Crystal record: PdNiSiGe (P21)

PdNiSiGe was built from PdNiGe2 (Pmn21; itself made from NiGe by substitution) by making a 2 + 2 superlattice of Ge and Si (100) planes (on the ordered crystal's own axes).

Quantum ESPRESSO relaxed the cell in PBE, with GBRV 1.5 ultrasoft PBE pseudopotentials, cutoffs of 45 Ry for the orbitals and 360 Ry for the density, and Gaussian smearing of 0.1 eV. A copy was also relaxed with the machine-learned potential MACE-MPA-0 and PBEsol (VASP).

Computing times, on virtual CPUs of a shared server
Method | k-points | One run
PBE (Quantum ESPRESSO) | 6×5×5 | 2.7 min on 16 CPUs
PBEsol (VASP) | 6×5×5 | not given
SCAN (VASP) | 6×5×5 | not given
MACE-MPA-0 | n/a | under 1 s on 1 CPU
One run is the wall time to compute the 16-atom cell from scratch, at fixed geometry with those k-points, plus any analysis of its bands, orbitals and charges, which differs between methods.

The density of states is a broadened average over interpolated bands, and can be 20% or more from the value at the Fermi level itself. The properties listed below are for a state with no moment on Ni.

Monoclinic, P21 (No. 4), with a = 5.573 Å, b = 6.062 Å, c = 6.854 Å, β = 90.1°
Ni 2a (0.246, 0.197, 0.110), 2a (0.246, 0.191, 0.642)
Si 2a (0.062, 0.566, 0.124), 2a (0.581, 0.926, 0.124)
Ge 2a (0.059, 0.586, 0.623), 2a (0.429, 0.411, 0.376)
Pd 2a (0.261, 0.813, 0.354), 2a (0.740, 0.311, 0.107)

Formation energy (eV/atom): PBE gives −0.398, MACE-MPA-0 gives −0.418, PBEsol gives −0.484
Volume per atom (Å³): PBE gives 14.47, MACE-MPA-0 gives 14.29, PBEsol gives 13.93
Bulk modulus (GPa): MACE-MPA-0 gives 136
Density of states within 0.4 eV of E_F (states/eV per atom): PBE gives 0.33, PBEsol gives 0.31

It has no band gap in PBE.

At 0 K, MACE-MPA-0 finds no imaginary vibration in a supercell of 32 atoms.